Relaxed structures: Ti2PtS4Se2

In Ti2PtS4Se2, every Pt atom was replaced by Mo, Hf or W. Each began in the structure of Ti2PtS4Se2, and the atoms and the lattice relaxed within its symmetry.

Ti2PtS4Se2 (Cm), relaxed in r2SCAN+D3(BJ) (VASP):
{"group": "Cm", "cell": {"a": 17.676, "b": 3.504, "c": 5.818, "beta": 91.02}, "sites": [["Pt", "2a", 0.4927, 0.5, 0.9971], ["S", "2a", 0.0513, 0.5, 0.2131], ["S", "2a", 0.2219, 0, 0.2455], ["S", "2a", 0.3881, 0.5, 0.2665], ["S", "2a", 0.442, 0, 0.7582], ["Se", "2a", 0.1062, 0, 0.7457], ["Se", "2a", 0.2805, 0.5, 0.7433], ["Ti", "2a", 0.1738, 0.5, 0.0088], ["Ti", "2a", 0.3435, 0, 0.0217]]}

Ti2MoS4Se2 (Cm), unstable to distortion according to a learned potential, relaxed in rev-vdW-DF2 (VASP):
{"group": "Cm", "cell": {"a": 17.436, "b": 3.334, "c": 5.879, "beta": 90.12}, "sites": [["Mo", "2a", 0.4987, 0.5, 0.9944], ["S", "2a", 0.0537, 0.5, 0.7401], ["S", "2a", 0.222, 0, 0.7562], ["S", "2a", 0.3891, 0.5, 0.7386], ["S", "2a", 0.4452, 0, 0.2523], ["Se", "2a", 0.1103, 0, 0.2767], ["Se", "2a", 0.2787, 0.5, 0.2656], ["Ti", "2a", 0.1625, 0.5, 0.986], ["Ti", "2a", 0.3398, 0, 0.9901]]}

Ti2HfS4Se2 (Cm), relaxed in rev-vdW-DF2 (VASP):
{"group": "Cm", "cell": {"a": 18.247, "b": 3.512, "c": 5.852, "beta": 90.07}, "sites": [["Hf", "2a", 0.4983, 0.5, 0.0083], ["S", "2a", 0.0602, 0.5, 0.2518], ["S", "2a", 0.2227, 0, 0.2389], ["S", "2a", 0.3845, 0.5, 0.2498], ["S", "2a", 0.4407, 0, 0.7578], ["Se", "2a", 0.1146, 0, 0.7329], ["Se", "2a", 0.2785, 0.5, 0.7386], ["Ti", "2a", 0.1683, 0.5, 0.0097], ["Ti", "2a", 0.3323, 0, 0.0121]]}

Ti2WS4Se2 (Cm), unstable to distortion according to a learned potential, relaxed in rev-vdW-DF2 (VASP):
{"group": "Cm", "cell": {"a": 17.46, "b": 3.34, "c": 5.904, "beta": 90.11}, "sites": [["S", "2a", 0.0548, 0.5, 0.7498], ["S", "2a", 0.1104, 0, 0.2598], ["S", "2a", 0.278, 0.5, 0.2442], ["S", "2a", 0.4465, 0, 0.2574], ["Se", "2a", 0.2212, 0, 0.7352], ["Se", "2a", 0.39, 0.5, 0.7256], ["Ti", "2a", 0.1613, 0.5, 0.0097], ["Ti", "2a", 0.3361, 0, 0.0126], ["W", "2a", 0.0016, 0, 0.0057]]}

Ti2HfS4Se2 (Cm), held on the lattice of Ti2PtS4Se2, relaxed in r2SCAN+D3(BJ) (VASP):
{"group": "Cm", "cell": {"a": 17.671, "b": 3.506, "c": 5.817, "beta": 91.05}, "sites": [["Hf", "2a", 0.4986, 0.5, 0.0081], ["S", "2a", 0.0607, 0.5, 0.254], ["S", "2a", 0.223, 0, 0.2412], ["S", "2a", 0.3852, 0.5, 0.2526], ["S", "2a", 0.4401, 0, 0.7558], ["Se", "2a", 0.1135, 0, 0.7314], ["Se", "2a", 0.278, 0.5, 0.7378], ["Ti", "2a", 0.1684, 0.5, 0.0076], ["Ti", "2a", 0.3325, 0, 0.0115]]}

Ti2HfS4Se2 (Cm), held on the lattice of Ti2PtS4Se2, relaxed in rev-vdW-DF2 (VASP):
{"group": "Cm", "cell": {"a": 17.586, "b": 3.507, "c": 5.808, "beta": 91.19}, "sites": [["Hf", "2a", 0.4985, 0.5, 0.0077], ["S", "2a", 0.0608, 0.5, 0.2583], ["S", "2a", 0.223, 0, 0.2455], ["S", "2a", 0.3851, 0.5, 0.2562], ["S", "2a", 0.4399, 0, 0.7508], ["Se", "2a", 0.1138, 0, 0.7268], ["Se", "2a", 0.2778, 0.5, 0.733], ["Ti", "2a", 0.1685, 0.5, 0.0095], ["Ti", "2a", 0.3325, 0, 0.0122]]}
